Trigonal Mo3Ru3Co from first principles

The starting structure is that of Ru (Fm-3m), with 1/7 of the Ru replaced by Co and 3/7 of the Ru replaced by Mo in one ordered arrangement.

The geometry is from PBEsol (420 eV cutoff) under symmetry constraints. Values from the machine-learned potential PET-OMat-S follow a separate relaxation.

Computing times, on virtual CPUs of a shared Intel Xeon (Granite Rapids) server
Method | k-points | One run
PBEsol | 16×16×16 | 2.9 min on 16 CPUs
PET-OMat-S | n/a | under 1 s on 1 CPU
One run is the wall time to compute the 7-atom cell from scratch, at fixed geometry with those k-points, plus any analysis of its bands, orbitals and charges, which differs between methods.

The density of states is a broadened average over interpolated bands, and can be 20% or more from the value at the Fermi level itself. Bulk Mo3Ru3Co was computed with parallel spins. At its relaxed geometry under PBEsol, one antiparallel start ends about 25 meV per magnetic atom higher, and no other order was tried.

Formation energy (eV/atom): PBEsol gives 0.182, PET-OMat-S gives 0.171
Spin moment per atom (μB): PBEsol gives 0.11
Volume per atom (Å³): PBEsol gives 13.83, PET-OMat-S gives 14.26
Bulk modulus (GPa): PET-OMat-S gives 246
Density of states at E_F (states/eV per atom): PBEsol gives 1.15

It has no band gap in PBEsol, and the states at the Fermi level are mainly Ru d and Mo d.

At 0 K, PET-OMat-S finds no imaginary vibration at the zone centre. In PBEsol it is unstable against its elements.

The crystal is trigonal (R3m). Its primitive cell in POSCAR format:
Mo3Ru3Co
1.0
1.3497 2.3377 0
-1.3497 2.3377 0
0 -1.5585 15.3416
Co Mo Ru
1 3 3
Direct
0.4283 0.4283 0.2849
0.5717 0.5717 0.7152
0.1409 0.1409 0.4226
0.7157 0.7157 0.1472
0.0011 0.0011 0.0034
0.2865 0.2865 0.8594
0.8558 0.8558 0.5673